Relaxed structures from a DFT study of Sc on Sn's site in SnO (P4/nmm)

They can include metastable forms and reference structures, such as a clean host or a free molecule. Learned potentials proposed many of the starting structures, and made any amorphous part.

A periodic cell (O24ScSn23, charge +1), relaxed in r2SCAN+rVV10:
48
Lattice="7.5891 -3.7946 4.7668 3.7946 7.5891 -4.7668 -3.7946 7.5891 4.7668" pbc="T T T"
Sn 2.863 2.846 -1.161
Sn 2.907 6.716 -1.115
Sn 6.57 6.696 -1.106
Sn 2.887 10.377 -1.105
O 2.865 4.78 -0.07
O 0.986 6.672 -0.066
O 2.834 0.94 0.042
O 0.978 2.843 0.05
O 4.736 2.829 -0.008
O 8.533 2.877 0.012
O 6.605 4.781 -0.034
O 0.957 10.403 -0.045
O 4.732 6.663 0.112
O 2.864 8.548 0.106
O 6.622 8.535 0.105
O 4.74 10.429 0.095
O 0.947 14.243 0.052
Sc 0.958 0.954 0.893
Sn 0.979 4.791 1.12
Sn 8.508 4.773 1.14
Sn 0.952 12.297 1.135
Sn 4.77 0.947 1.156
Sn 4.73 4.727 1.152
Sn 0.918 8.529 1.156
Sn 4.742 8.55 1.284
Sn 6.649 -0.927 3.608
Sn 2.783 2.776 3.644
Sn 6.64 2.849 3.565
Sn -0.933 6.633 3.612
Sn 2.856 6.649 3.598
Sn 6.616 6.619 3.607
Sn 2.845 10.434 3.607
Sn 6.623 10.426 3.639
O 4.716 -0.922 4.701
O 6.681 0.965 4.746
O 4.707 2.806 4.699
O -0.94 4.712 4.731
O 2.824 4.701 4.699
O 0.959 6.651 4.749
O 6.662 -2.82 4.817
O 6.613 4.715 4.751
O 4.729 6.63 4.788
O 2.869 8.546 4.774
O 6.645 8.524 4.759
Sn 4.771 0.953 5.904
Sn 4.719 4.712 5.888
Sn 0.961 4.763 5.912
Sn 4.747 8.54 5.919

A periodic cell (O24ScSn23, charge -1), relaxed in r2SCAN+rVV10:
48
Lattice="7.5891 -3.7946 4.7668 3.7946 7.5891 -4.7668 -3.7946 7.5891 4.7668" pbc="T T T"
Sn 2.866 2.881 -1.16
Sn 2.893 6.691 -1.176
Sn 6.582 6.673 -1.199
Sn 2.913 10.391 -1.202
O 4.742 2.847 0.02
O 0.972 2.86 0.003
O 8.553 2.852 0.01
O 6.644 4.747 0.025
O 2.863 4.755 0.014
O 4.744 6.637 0.043
O 0.961 6.67 -0.004
O 6.66 8.521 0.014
O 2.854 8.552 0.033
O 0.961 10.43 -0.025
Sc 0.977 0.943 0.81
Sn 0.965 4.762 1.148
Sn 8.556 4.77 1.137
Sn 4.73 0.947 1.159
Sn 4.753 4.742 1.192
Sn 4.766 8.542 1.175
Sn 0.948 8.551 1.154
Sn 0.987 12.319 1.151
Sn 6.64 -0.933 3.588
Sn 2.806 2.783 3.56
Sn 6.638 2.857 3.61
Sn -0.916 6.601 3.585
Sn 2.868 6.643 3.625
Sn 6.635 6.65 3.623
Sn 2.848 10.45 3.638
Sn 6.631 10.403 3.603
O 6.671 -2.849 4.749
O 4.76 -0.941 4.723
O 6.663 0.952 4.75
O 2.87 4.741 4.739
O -0.925 8.527 4.727
O 4.752 2.827 4.762
O 0.976 2.855 4.796
O -0.914 4.734 4.772
O 6.636 4.752 4.764
O -2.825 6.618 4.754
O 0.969 6.637 4.763
O 4.749 6.655 4.798
O 6.641 8.539 4.795
O 2.856 8.553 4.788
Sn 4.763 0.931 5.918
Sn 0.977 4.749 5.935
Sn 4.727 4.718 5.915
Sn 4.754 8.557 5.954

A periodic cell (O24ScSn23, atomic moments summing to 0.5 μB), relaxed in r2SCAN+rVV10:
48
Lattice="7.5891 -3.7946 4.7668 3.7946 7.5891 -4.7668 -3.7946 7.5891 4.7668" pbc="T T T"
Sn 2.891 6.697 -1.153
Sn 6.576 6.685 -1.151
Sn 2.892 10.388 -1.156
Sn 2.857 2.862 -1.145
O 2.85 0.939 0.015
O 4.739 2.839 0.011
O 0.965 2.858 0.032
O 8.536 2.863 0.02
O 2.864 4.763 -0.021
O 6.62 4.761 -0.001
O 0.969 6.669 -0.03
O 0.95 10.416 -0.03
O 0.944 14.216 0.026
O 4.732 6.647 0.068
O 2.852 8.549 0.059
O 6.632 8.533 0.053
O 4.748 10.439 0.056
Sc 0.954 0.947 0.864
Sn 0.97 4.777 1.133
Sn 8.523 4.772 1.146
Sn 0.958 12.306 1.143
Sn 4.75 0.948 1.156
Sn 4.739 4.741 1.175
Sn 0.934 8.539 1.154
Sn 4.744 8.544 1.21
Sn 6.638 -0.93 3.614
Sn 2.795 2.79 3.602
Sn 6.637 2.852 3.596
Sn -0.935 6.619 3.619
Sn 2.857 6.643 3.616
Sn 6.623 6.631 3.618
Sn 2.843 10.441 3.627
Sn 6.621 10.417 3.632
O 4.731 -0.926 4.728
O 4.725 2.822 4.735
O 2.842 4.726 4.732
O 6.645 -2.833 4.786
O 6.661 0.963 4.76
O -0.935 4.725 4.762
O 6.621 4.731 4.765
O 0.961 6.644 4.762
O 4.736 6.636 4.794
O 2.86 8.547 4.781
O 6.631 8.526 4.775
Sn 4.753 0.949 5.914
Sn 4.721 4.717 5.906
Sn 0.963 4.751 5.925
Sn 4.744 8.543 5.938

A periodic cell (O50ScSn49, atomic moments summing to 0.5 μB), relaxed in r2SCAN+rVV10:
100
Lattice="0 -11.3837 4.7668 -7.5891 3.7946 9.5336 -11.3837 3.7946 -4.7668" pbc="T T T"
Sn -12.328 -0.943 -1.166
Sn -8.527 -0.943 -1.164
Sn -12.279 2.888 -1.17
Sn -8.581 2.899 -1.17
O -10.424 -4.74 0.011
O -12.328 -2.845 -0.008
O -8.53 -2.842 -0.001
O -4.746 -2.845 0.002
O -10.428 -0.95 -0.021
O -6.642 -0.942 0.006
O -2.849 -0.947 0
O -12.317 0.963 -0.025
O -8.545 0.966 -0.032
O -4.749 0.958 0.001
O -10.429 2.848 0.04
O -14.216 2.856 -0.044
Sc -10.43 -6.642 0.852
Sn -10.431 -2.837 1.145
Sn -10.43 0.94 1.146
Sn -14.216 0.965 1.125
Sn -6.658 0.974 1.135
Sn -14.241 4.734 1.141
Sn -6.632 -6.647 1.155
Sn -6.638 -2.846 1.164
Sn -2.851 -2.845 1.164
Sn -2.853 0.954 1.153
Sn -4.745 -8.536 3.602
Sn -0.959 -8.526 3.615
Sn -12.284 -4.796 3.603
Sn -8.591 -4.787 3.598
Sn -4.735 -4.746 3.595
Sn -12.332 -0.959 3.598
Sn -8.537 -0.961 3.6
Sn -4.745 -0.952 3.593
Sn -16.125 2.835 3.608
Sn -12.334 2.845 3.612
Sn -8.537 2.843 3.606
O -6.654 -8.518 4.732
O -14.213 -4.766 4.73
O -6.649 -4.758 4.717
O -12.321 -2.866 4.738
O -8.553 -2.865 4.747
O -10.436 -0.95 4.75
O -0.945 -10.433 4.781
O -2.841 -8.539 4.759
O -12.327 -6.648 4.813
O -8.543 -6.636 4.81
O -4.73 -6.639 4.757
O -10.439 -4.75 4.813
O -2.834 -4.739 4.759
O -4.74 -2.849 4.752
O -14.222 -0.963 4.758
O -6.645 -0.96 4.755
O -16.123 0.938 4.763
O -12.333 0.943 4.761
O -8.537 0.944 4.756
O -4.752 0.943 4.755
O -14.229 2.84 4.767
O -10.434 2.841 4.759
O -6.641 2.843 4.755
O -16.125 4.733 4.769
O -12.332 4.736 4.778
O -18.023 6.63 4.786
Sn -6.628 -6.635 5.909
Sn -2.84 -6.638 5.913
Sn -14.211 -2.872 5.893
Sn -6.65 -2.869 5.888
Sn -10.437 -2.84 5.917
Sn -14.225 0.937 5.912
Sn -10.434 0.942 5.904
Sn -6.643 0.94 5.905
Sn -18.024 4.728 5.921
Sn -14.229 4.737 5.928
Sn -10.432 -6.644 5.972
Sn -4.742 -8.544 8.362
Sn -16.111 -4.765 8.383
Sn -12.327 -4.754 8.38
Sn -8.54 -4.753 8.376
Sn -4.736 -4.753 8.368
Sn -8.543 -0.956 8.38
Sn -16.107 -0.934 8.383
Sn -12.327 -0.949 8.382
Sn -12.339 2.848 8.384
Sn -8.55 2.826 8.389
O -4.736 -6.653 9.527
O -8.536 -6.646 9.537
O -14.225 -4.752 9.531
O -10.435 -4.753 9.536
O -6.635 -4.753 9.521
O -16.12 -2.853 9.546
O -12.329 -2.853 9.533
O -8.539 -2.855 9.533
O -14.225 -0.952 9.536
O -10.437 -0.953 9.541
O -6.64 -0.96 9.526
O -8.543 0.941 9.54
Sn -10.432 -6.65 10.69
Sn -6.633 -6.649 10.678
Sn -10.436 -2.853 10.688
Sn -6.638 -2.857 10.679

A periodic cell (O50ScSn49, charge +1), relaxed in r2SCAN+rVV10:
100
Lattice="0 -11.3837 4.7668 -7.5891 3.7946 9.5336 -11.3837 3.7946 -4.7668" pbc="T T T"
Sn -8.538 -0.95 -1.164
Sn -12.323 -0.947 -1.169
Sn -12.281 2.904 -1.102
Sn -8.59 2.916 -1.101
O -14.209 2.865 -0.05
O -12.32 -2.853 -0.008
O -8.549 -2.853 0.003
O -4.754 -2.837 0.037
O -10.431 -0.948 -0.008
O -6.669 -0.945 0.029
O -2.857 -0.936 0.003
O -12.307 0.991 -0.045
O -8.558 0.994 -0.05
O -4.771 0.964 0.006
O -10.432 -4.766 0.054
O -10.433 2.872 0.103
Sc -10.435 -6.643 0.896
Sn -14.211 0.967 1.135
Sn -6.67 0.978 1.139
Sn -6.615 -6.642 1.175
Sn -10.437 -2.83 1.161
Sn -6.656 -2.845 1.172
Sn -2.843 -2.839 1.166
Sn -10.433 0.937 1.16
Sn -2.878 0.952 1.169
Sn -14.264 4.736 1.16
Sn -4.741 -8.532 3.601
Sn -0.958 -8.541 3.633
Sn -4.72 -4.738 3.607
Sn -4.764 -0.954 3.605
Sn -12.335 -0.946 3.604
Sn -8.546 -0.946 3.599
Sn -16.125 2.829 3.626
Sn -12.34 2.853 3.641
Sn -8.544 2.855 3.633
Sn -12.28 -4.809 3.665
Sn -8.593 -4.8 3.665
O -6.671 -8.5 4.724
O -14.201 -4.779 4.719
O -6.661 -4.763 4.712
O -12.312 -2.89 4.719
O -8.567 -2.887 4.723
O -0.935 -10.439 4.835
O -2.844 -8.553 4.77
O -4.714 -6.632 4.762
O -2.815 -4.735 4.779
O -4.74 -2.847 4.775
O -14.208 -0.97 4.786
O -6.665 -0.967 4.772
O -10.44 -0.944 4.758
O -16.115 0.932 4.783
O -4.767 0.936 4.755
O -12.338 0.951 4.775
O -8.543 0.95 4.766
O -14.239 2.85 4.798
O -10.441 2.849 4.788
O -6.642 2.844 4.772
O -16.138 4.742 4.77
O -12.346 4.743 4.808
O -18.024 6.657 4.829
O -12.325 -6.648 4.883
O -8.552 -6.631 4.882
O -10.44 -4.769 4.872
Sn -6.611 -6.631 5.93
Sn -2.831 -6.64 5.919
Sn -14.208 -2.878 5.899
Sn -6.658 -2.866 5.898
Sn -10.439 -2.83 5.928
Sn -14.224 0.936 5.938
Sn -10.438 0.947 5.922
Sn -6.654 0.942 5.921
Sn -18.021 4.72 5.938
Sn -14.24 4.744 5.938
Sn -10.437 -6.639 6.065
Sn -4.755 -8.547 8.365
Sn -16.116 -4.753 8.407
Sn -12.322 -4.751 8.406
Sn -8.536 -4.759 8.404
Sn -4.728 -4.754 8.393
Sn -8.535 -0.958 8.393
Sn -16.111 -0.945 8.407
Sn -12.325 -0.942 8.402
Sn -12.354 2.846 8.399
Sn -8.548 2.837 8.406
O -4.725 -6.663 9.537
O -6.626 -4.758 9.54
O -14.23 -4.734 9.548
O -8.536 -2.858 9.545
O -12.319 -2.846 9.547
O -8.528 0.953 9.546
O -8.537 -6.644 9.571
O -10.433 -4.754 9.562
O -16.139 -2.848 9.601
O -14.227 -0.958 9.551
O -6.637 -0.963 9.55
O -10.429 -0.937 9.561
Sn -6.627 -6.653 10.701
Sn -10.437 -6.645 10.718
Sn -10.426 -2.851 10.701
Sn -6.635 -2.863 10.695

A periodic cell (O50ScSn49, atomic moments summing to 0.4 μB), relaxed in r2SCAN+rVV10:
100
Lattice="0 -11.3837 4.7668 -7.5891 3.7946 9.5336 -11.3837 3.7946 -4.7668" pbc="T T T"
Sn -8.536 -0.953 -1.178
Sn -12.322 -0.948 -1.187
Sn -12.281 2.891 -1.137
Sn -8.58 2.905 -1.139
O -12.309 0.987 -0.052
O -8.552 0.986 -0.062
O -14.207 2.862 -0.068
O -10.433 -4.764 0.026
O -12.324 -2.855 -0.024
O -8.544 -2.856 -0.005
O -4.749 -2.841 0.013
O -10.432 -0.952 -0.017
O -6.662 -0.949 0.013
O -2.854 -0.939 -0.014
O -4.765 0.961 -0.002
O -10.425 2.864 0.071
Sc -10.429 -6.644 0.864
Sn -14.218 0.963 1.123
Sn -6.665 0.972 1.134
Sn -14.255 4.733 1.145
Sn -6.622 -6.645 1.161
Sn -10.44 -2.836 1.152
Sn -6.646 -2.847 1.165
Sn -2.846 -2.84 1.158
Sn -10.431 0.939 1.151
Sn -2.866 0.951 1.16
Sn -4.739 -8.537 3.586
Sn -0.96 -8.535 3.607
Sn -12.286 -4.804 3.63
Sn -8.59 -4.785 3.629
Sn -4.721 -4.747 3.58
Sn -4.758 -0.952 3.576
Sn -12.331 -0.946 3.579
Sn -8.545 -0.95 3.581
Sn -16.124 2.828 3.606
Sn -12.335 2.851 3.616
Sn -8.539 2.851 3.605
O -6.671 -8.506 4.713
O -14.199 -4.777 4.706
O -6.66 -4.76 4.692
O -12.316 -2.887 4.7
O -8.563 -2.885 4.72
O -4.738 -2.849 4.747
O -10.439 -0.945 4.745
O -8.538 0.948 4.747
O -4.763 0.938 4.742
O -0.93 -10.444 4.802
O -2.839 -8.555 4.755
O -12.323 -6.653 4.848
O -8.548 -6.628 4.84
O -4.715 -6.638 4.753
O -10.443 -4.762 4.841
O -2.817 -4.739 4.761
O -14.208 -0.967 4.76
O -6.66 -0.967 4.753
O -16.115 0.931 4.763
O -12.334 0.951 4.757
O -14.235 2.847 4.777
O -10.435 2.846 4.765
O -6.641 2.846 4.755
O -16.133 4.738 4.754
O -12.341 4.739 4.789
O -18.016 6.652 4.798
Sn -6.618 -6.63 5.914
Sn -2.833 -6.641 5.912
Sn -14.209 -2.873 5.886
Sn -6.65 -2.865 5.885
Sn -10.442 -2.833 5.918
Sn -14.22 0.934 5.922
Sn -10.434 0.946 5.91
Sn -6.65 0.941 5.908
Sn -18.021 4.724 5.925
Sn -14.234 4.74 5.928
Sn -10.431 -6.641 6.021
Sn -4.753 -8.546 8.345
Sn -16.108 -4.763 8.377
Sn -12.319 -4.753 8.382
Sn -8.537 -4.759 8.378
Sn -4.729 -4.754 8.365
Sn -8.534 -0.959 8.373
Sn -16.104 -0.938 8.381
Sn -12.322 -0.947 8.38
Sn -12.348 2.847 8.379
Sn -8.55 2.83 8.382
O -4.723 -6.661 9.519
O -8.534 -6.645 9.547
O -10.433 -4.756 9.545
O -6.626 -4.758 9.518
O -14.228 -4.741 9.527
O -12.32 -2.85 9.532
O -8.536 -2.86 9.528
O -14.223 -0.958 9.531
O -6.637 -0.964 9.533
O -10.427 -0.941 9.544
O -8.53 0.952 9.531
O -16.135 -2.847 9.564
Sn -6.627 -6.651 10.686
Sn -10.432 -6.65 10.703
Sn -10.427 -2.852 10.693
Sn -6.634 -2.865 10.683

A periodic cell (O24ScSn23, charge +1), relaxed in HSE06:
48
Lattice="7.5891 -3.7946 4.7668 3.7946 7.5891 -4.7668 -3.7946 7.5891 4.7668" pbc="T T T"
Sn 2.859 2.843 -1.14
Sn 2.901 6.717 -1.107
Sn 6.575 6.697 -1.095
Sn 2.886 10.381 -1.096
O 2.872 4.784 -0.075
O 0.991 6.673 -0.063
O 2.835 0.938 0.047
O 4.738 2.832 -0.009
O 8.535 2.877 0.014
O 6.605 4.785 -0.035
O 0.96 10.406 -0.047
O 0.98 2.842 0.053
O 10.452 4.769 0.059
O 4.73 6.663 0.104
O 6.618 8.532 0.105
O 2.867 8.551 0.099
O 4.739 10.425 0.095
O 0.945 14.24 0.058
Sc 0.957 0.953 0.83
Sn 4.769 0.947 1.139
Sn 4.732 4.73 1.143
Sn 0.982 4.784 1.097
Sn 8.509 4.774 1.129
Sn 0.921 8.533 1.137
Sn 0.955 12.301 1.118
Sn 4.74 8.546 1.275
Sn 6.648 -0.932 3.634
Sn 6.641 2.848 3.581
Sn -0.94 6.634 3.633
Sn 2.858 6.646 3.616
Sn 6.617 6.622 3.619
Sn 2.846 10.434 3.622
Sn 2.782 2.778 3.661
Sn 6.627 10.432 3.656
O 4.712 -0.919 4.706
O 4.702 2.8 4.697
O -0.937 4.708 4.728
O 2.824 4.697 4.7
O 6.611 4.716 4.75
O 0.959 6.648 4.747
O 6.677 0.965 4.75
O 4.732 6.629 4.793
O 2.871 8.547 4.776
O 6.642 8.527 4.761
Sn 4.766 0.955 5.9
Sn 4.72 4.709 5.876
Sn 0.961 4.759 5.898
Sn 4.746 8.54 5.914

A periodic cell (O24ScSn23, net moment 1 μB), relaxed in HSE06:
48
Lattice="7.5891 -3.7946 4.7668 3.7946 7.5891 -4.7668 -3.7946 7.5891 4.7668" pbc="T T T"
Sn 2.857 2.858 -1.134
Sn 2.889 6.696 -1.141
Sn 6.584 6.68 -1.147
Sn 2.889 10.397 -1.142
O 2.853 0.941 0.025
O 4.741 2.837 0.01
O 0.966 2.86 0.034
O 8.537 2.86 0.023
O 2.862 4.762 -0.023
O 6.624 4.76 -0.004
O 10.433 4.755 0.029
O 0.968 6.665 -0.027
O 6.63 8.531 0.044
O 0.948 10.42 -0.029
O 4.75 10.436 0.048
O 0.943 14.216 0.03
O 4.736 6.655 0.06
O 2.86 8.552 0.051
Sc 0.952 0.95 0.805
Sn 0.97 4.773 1.127
Sn 8.52 4.77 1.14
Sn 0.939 8.541 1.134
Sn 0.963 12.308 1.129
Sn 4.751 0.948 1.152
Sn 4.741 4.744 1.151
Sn 4.748 8.548 1.211
Sn 6.635 -0.935 3.631
Sn 2.798 2.794 3.611
Sn 6.633 2.848 3.611
Sn -0.937 6.623 3.632
Sn 2.855 6.639 3.631
Sn 6.621 6.632 3.632
Sn 2.845 10.438 3.639
Sn 6.621 10.422 3.644
O 4.731 -0.927 4.737
O 4.724 2.82 4.739
O 2.84 4.725 4.734
O 6.66 0.96 4.764
O -0.932 4.731 4.762
O 6.617 4.73 4.765
O 0.959 6.645 4.766
O 4.734 6.634 4.797
O 2.858 8.544 4.784
O 6.631 8.529 4.775
Sn 4.75 0.95 5.906
Sn 0.963 4.748 5.912
Sn 4.716 4.715 5.899
Sn 4.743 8.54 5.926

A periodic cell (O24ScSn23, charge -1), relaxed in HSE06:
48
Lattice="7.5891 -3.7946 4.7668 3.7946 7.5891 -4.7668 -3.7946 7.5891 4.7668" pbc="T T T"
Sn 2.895 6.689 -1.169
Sn 6.583 6.676 -1.194
Sn 2.914 10.395 -1.191
Sn 2.872 2.891 -1.147
O 4.746 2.849 0.021
O 0.971 2.858 0
O 8.556 2.85 0.016
O 6.65 4.738 0.029
O 2.867 4.751 0.022
O 4.748 6.641 0.032
O 0.958 6.666 0
O 2.86 8.552 0.022
O 0.953 10.431 -0.022
Sc 0.971 0.945 0.761
Sn 4.729 0.952 1.147
Sn 0.97 4.758 1.133
Sn 8.554 4.768 1.135
Sn 0.955 8.55 1.133
Sn 0.986 12.317 1.137
Sn 4.76 4.75 1.175
Sn 4.771 8.544 1.159
Sn 6.632 -0.937 3.603
Sn 2.808 2.783 3.562
Sn 6.636 2.853 3.627
Sn -0.916 6.599 3.608
Sn 2.866 6.642 3.642
Sn 6.634 6.646 3.637
Sn 6.628 10.404 3.619
Sn 2.852 10.447 3.655
O 4.765 -0.944 4.737
O 2.868 4.75 4.745
O -0.93 8.533 4.734
O 6.665 -2.851 4.754
O 2.866 0.933 4.768
O 6.663 0.95 4.753
O 4.757 2.83 4.771
O 0.978 2.854 4.784
O -0.914 4.742 4.784
O 6.632 4.749 4.768
O -2.83 6.619 4.759
O 0.968 6.643 4.771
O 4.748 6.652 4.797
O 6.639 8.537 4.791
O 2.854 8.552 4.793
Sn 4.76 0.931 5.904
Sn 0.978 4.745 5.919
Sn 4.719 4.718 5.904
Sn 4.754 8.553 5.938

A periodic cell (O24ScSn23, charge +1), relaxed in DD-RSH-CAM:
48
Lattice="7.5891 -3.7946 4.7668 3.7946 7.5891 -4.7668 -3.7946 7.5891 4.7668" pbc="T T T"
Sn 2.867 2.85 -1.13
Sn 2.896 6.707 -1.089
Sn 6.581 6.694 -1.075
Sn 2.881 10.386 -1.079
O 2.867 4.781 -0.066
O 0.991 6.669 -0.056
O 2.834 0.938 0.041
O 0.981 2.841 0.048
O 4.737 2.831 -0.007
O 8.534 2.879 0.017
O 6.609 4.786 -0.03
O 0.96 10.408 -0.039
O 4.73 6.662 0.094
O 2.863 8.55 0.087
O 6.62 8.535 0.096
O 4.74 10.429 0.084
O 0.947 14.243 0.054
Sc 0.96 0.954 0.822
Sn 4.765 0.947 1.127
Sn 4.734 4.734 1.119
Sn 0.979 4.78 1.093
Sn 8.514 4.772 1.116
Sn 0.925 8.531 1.122
Sn 0.954 12.306 1.108
Sn 4.738 8.546 1.238
Sn 6.639 -0.925 3.644
Sn 6.64 2.846 3.599
Sn -0.93 6.627 3.644
Sn 2.855 6.645 3.632
Sn 6.618 6.623 3.641
Sn 2.846 10.434 3.643
Sn 2.787 2.783 3.675
Sn 6.619 10.425 3.674
O 4.714 -0.919 4.713
O 4.702 2.803 4.701
O -0.939 4.709 4.734
O 2.825 4.696 4.705
O 6.662 -2.818 4.823
O 6.679 0.965 4.752
O 6.613 4.715 4.751
O 0.96 6.647 4.752
O 4.729 6.628 4.79
O 2.866 8.546 4.777
O 6.642 8.527 4.764
Sn 4.763 0.959 5.878
Sn 4.723 4.713 5.86
Sn 0.961 4.755 5.881
Sn 4.742 8.537 5.893

A periodic cell (O24ScSn23, net moment 1 μB), relaxed in DD-RSH-CAM:
48
Lattice="7.5891 -3.7946 4.7668 3.7946 7.5891 -4.7668 -3.7946 7.5891 4.7668" pbc="T T T"
Sn 2.86 2.861 -1.117
Sn 2.885 6.692 -1.123
Sn 6.588 6.677 -1.129
Sn 2.885 10.4 -1.124
O 2.853 0.941 0.024
O 4.741 2.838 0.011
O 0.966 2.86 0.031
O 8.537 2.86 0.022
O 2.861 4.761 -0.018
O 6.625 4.759 -0.002
O 10.434 4.755 0.028
O 0.968 6.664 -0.023
O 6.63 8.531 0.04
O 2.861 8.551 0.046
O 0.947 10.421 -0.026
O 4.75 10.436 0.044
O 0.943 14.217 0.03
O 4.737 6.656 0.054
Sc 0.953 0.951 0.783
Sn 4.749 0.949 1.136
Sn 4.742 4.747 1.133
Sn 0.969 4.771 1.112
Sn 8.522 4.768 1.125
Sn 0.941 8.541 1.114
Sn 0.963 12.31 1.115
Sn 4.749 8.548 1.191
Sn 6.632 -0.934 3.648
Sn 2.801 2.797 3.628
Sn 6.633 2.847 3.629
Sn -0.935 6.622 3.649
Sn 2.854 6.638 3.649
Sn 6.622 6.633 3.65
Sn 2.845 10.438 3.657
Sn 6.62 10.42 3.661
O 4.732 -0.928 4.741
O 4.725 2.821 4.741
O 2.84 4.726 4.737
O 6.66 0.96 4.764
O -0.933 4.732 4.765
O 6.617 4.73 4.765
O 0.959 6.645 4.767
O 4.734 6.633 4.794
O 2.856 8.544 4.785
O 6.631 8.529 4.777
Sn 4.749 0.951 5.887
Sn 0.963 4.746 5.893
Sn 4.716 4.716 5.881
Sn 4.742 8.539 5.907

A periodic cell (O24ScSn23, charge -1), relaxed in DD-RSH-CAM:
48
Lattice="7.5891 -3.7946 4.7668 3.7946 7.5891 -4.7668 -3.7946 7.5891 4.7668" pbc="T T T"
Sn 2.892 6.685 -1.152
Sn 6.589 6.674 -1.175
Sn 2.91 10.398 -1.174
Sn 2.875 2.891 -1.13
O 4.747 2.848 0.022
O 8.556 2.848 0.016
O 0.97 2.858 -0.004
O 2.867 4.749 0.025
O 6.652 4.734 0.03
O 4.749 6.641 0.025
O 0.957 6.665 0.005
O 2.858 8.551 0.016
O 0.951 10.432 -0.016
Sc 0.97 0.946 0.737
Sn 4.726 0.952 1.131
Sn 0.969 4.755 1.118
Sn 8.557 4.765 1.119
Sn 0.955 8.55 1.115
Sn 4.771 8.544 1.136
Sn 0.985 12.321 1.123
Sn 4.761 4.751 1.154
Sn 6.629 -0.935 3.62
Sn 2.811 2.786 3.58
Sn 6.637 2.853 3.647
Sn -0.915 6.599 3.624
Sn 6.626 10.402 3.636
Sn 2.864 6.641 3.66
Sn 6.636 6.645 3.655
Sn 2.853 10.445 3.674
O 4.769 -0.943 4.744
O -0.93 8.534 4.734
O 6.663 -2.852 4.75
O 2.867 0.934 4.764
O 6.662 0.95 4.754
O 4.76 2.832 4.774
O 0.977 2.854 4.779
O -0.916 4.745 4.786
O 2.866 4.754 4.75
O 6.633 4.75 4.768
O -2.831 6.619 4.758
O 0.967 6.643 4.771
O 4.748 6.652 4.793
O 6.639 8.536 4.791
O 2.853 8.551 4.794
Sn 4.76 0.935 5.887
Sn 0.977 4.744 5.902
Sn 4.72 4.72 5.887
Sn 4.753 8.55 5.919
